Relaxed structures: Zn2InAl3O8

Biaxial strain was applied to Zn2InAl3O8 in the (100) plane. Positive strain is tensile. Indices refer to the conventional cell of the ordered crystal (Cm). On the hexagonal axes of the simpler crystal in which Al and In aren't told apart, (100) is of the type {0001}. The atoms and the rest of the lattice relaxed, so that the only stress is the imposed one.

Zn2InAl3O8 (Cm), -1.5% biaxial strain in the (100) plane, relaxed in PBE (VASP):
{"group": "Cm", "cell": {"a": 17.446, "b": 3.132, "c": 5.463, "beta": 96.35}, "sites": [["Al", "2a", 0.3212, 0, 0.112], ["Al", "2a", 0.3222, 0.5, 0.6049], ["Al", "2a", 0.4926, 0, 0.4974], ["In", "2a", 0.4918, 0.5, 0.9969], ["O", "2a", 0.0516, 0, 0.3757], ["O", "2a", 0.0526, 0.5, 0.8175], ["O", "2a", 0.2103, 0, 0.0699], ["O", "2a", 0.2116, 0.5, 0.5711], ["O", "2a", 0.32, 0, 0.4417], ["O", "2a", 0.3265, 0.5, 0.9412], ["O", "2a", 0.4334, 0, 0.179], ["O", "2a", 0.4341, 0.5, 0.6188], ["Zn", "2a", 0.1655, 0, 0.3911], ["Zn", "2a", 0.1665, 0.5, 0.8827]]}

Zn2InAl3O8 (Cm), -3% biaxial strain in the (100) plane, relaxed in PBE (VASP):
{"group": "Cm", "cell": {"a": 17.624, "b": 3.084, "c": 5.38, "beta": 96.18}, "sites": [["Al", "2a", 0.0075, 0.5, 0.5026], ["Al", "2a", 0.178, 0, 0.3947], ["Al", "2a", 0.179, 0.5, 0.8884], ["In", "2a", 0.0082, 0, 0.0032], ["O", "2a", 0.0659, 0, 0.3813], ["O", "2a", 0.0671, 0.5, 0.8212], ["O", "2a", 0.1734, 0, 0.059], ["O", "2a", 0.1795, 0.5, 0.5579], ["O", "2a", 0.2877, 0, 0.4291], ["O", "2a", 0.2888, 0.5, 0.9291], ["O", "2a", 0.4465, 0, 0.1827], ["O", "2a", 0.4482, 0.5, 0.6243], ["Zn", "2a", 0.3344, 0, 0.1173], ["Zn", "2a", 0.3357, 0.5, 0.6093]]}

Zn2InAl3O8 (Cm), -4.5% biaxial strain in the (100) plane, relaxed in PBE (VASP):
{"group": "Cm", "cell": {"a": 17.8, "b": 3.037, "c": 5.297, "beta": 96.0}, "sites": [["Al", "2a", 0.0076, 0.5, 0.5027], ["Al", "2a", 0.1784, 0, 0.3943], ["Al", "2a", 0.1794, 0.5, 0.8888], ["In", "2a", 0.0082, 0, 0.0033], ["O", "2a", 0.0657, 0, 0.3816], ["O", "2a", 0.0676, 0.5, 0.8212], ["O", "2a", 0.1733, 0, 0.059], ["O", "2a", 0.179, 0.5, 0.5575], ["O", "2a", 0.2871, 0, 0.4291], ["O", "2a", 0.2879, 0.5, 0.9283], ["O", "2a", 0.4457, 0, 0.1828], ["O", "2a", 0.448, 0.5, 0.6244], ["Zn", "2a", 0.3353, 0, 0.1171], ["Zn", "2a", 0.3369, 0.5, 0.6098]]}

Zn2InAl3O8 (Cm), -4.5% biaxial strain in the (100) plane, other dimensions held, relaxed in PBE (VASP):
{"group": "Cm", "cell": {"a": 17.255, "b": 3.037, "c": 5.297, "beta": 96.24}, "sites": [["Al", "2a", 0.0074, 0.5, 0.5023], ["Al", "2a", 0.178, 0, 0.3948], ["Al", "2a", 0.179, 0.5, 0.8886], ["In", "2a", 0.0083, 0, 0.003], ["O", "2a", 0.0661, 0, 0.3826], ["O", "2a", 0.0675, 0.5, 0.8201], ["O", "2a", 0.1729, 0, 0.0592], ["O", "2a", 0.1798, 0.5, 0.558], ["O", "2a", 0.2878, 0, 0.429], ["O", "2a", 0.2887, 0.5, 0.9294], ["O", "2a", 0.4462, 0, 0.1828], ["O", "2a", 0.448, 0.5, 0.6229], ["Zn", "2a", 0.3345, 0, 0.117], ["Zn", "2a", 0.3358, 0.5, 0.6102]]}
